Tetragonal Mn4Fe2GeSi from first principles

The starting structure is a calculated one from the Open Quantum Materials Database.

We optimised the atoms and lattice with plane-wave PBEsol in VASP, keeping the symmetry. For comparison we relaxed it with the machine-learned potential MACE-MPA-0.

Computing times, on virtual CPUs of a shared AMD EPYC server
Method | k-points | One run
PBEsol (VASP) | 9×9×6 | not given
TM (VASP) | 9×9×6 | not given
MACE-MPA-0 | n/a | under 1 s on 1 CPU
PBEsol+DMFT (w2dynamics) | 12×12×8 | 14 min on 16 CPUs
One run is the wall time to compute the 8-atom cell from scratch, at fixed geometry with those k-points, plus any analysis of its bands, orbitals and charges, which differs between methods. DMFT's k-points and times are for primitive cells, which can have fewer atoms, and one run covers its bands and all the iterations of its loop.

The formation energy's elemental references include antiferromagnetic fcc Mn. The spins were started parallel, and another order may lie lower.

Formation energy (eV/atom): MACE-MPA-0 gives −0.215
Volume per atom (Å³): MACE-MPA-0 gives 11.34
Bulk modulus (GPa): MACE-MPA-0 gives 147

r2SCAN in the program GPAW has no result, as it didn't converge within the allowed steps. Dynamical mean-field theory (PBEsol+DMFT in w2dynamics; U = 6.6 eV and J = 0.82 eV on Fe d; U = 6 eV and J = 0.76 eV on Mn d) describes the paramagnet at 600 K. Such results depend on U and J. The paramagnet is a bad metal, in which d electrons of Mn scatter too strongly to form quasiparticles, so it has no mass enhancement. It has unscreened d moments of up to 2.4 μB.

At 0 K, MACE-MPA-0 finds no imaginary vibration in a supercell of 64 atoms.

The crystal is tetragonal (P-4m2). Its primitive cell in extended XYZ format, in Å:
8
Lattice="-3.9457 0 0 0 -3.9457 0 0 0 5.5916" pbc="T T T"
Si 0 0 2.796
Mn 0 0 0
Mn -1.973 -1.973 2.796
Mn 0 -1.973 1.423
Mn -1.973 0 4.169
Fe 0 -1.973 4.168
Fe -1.973 0 1.424
Ge -1.973 -1.973 0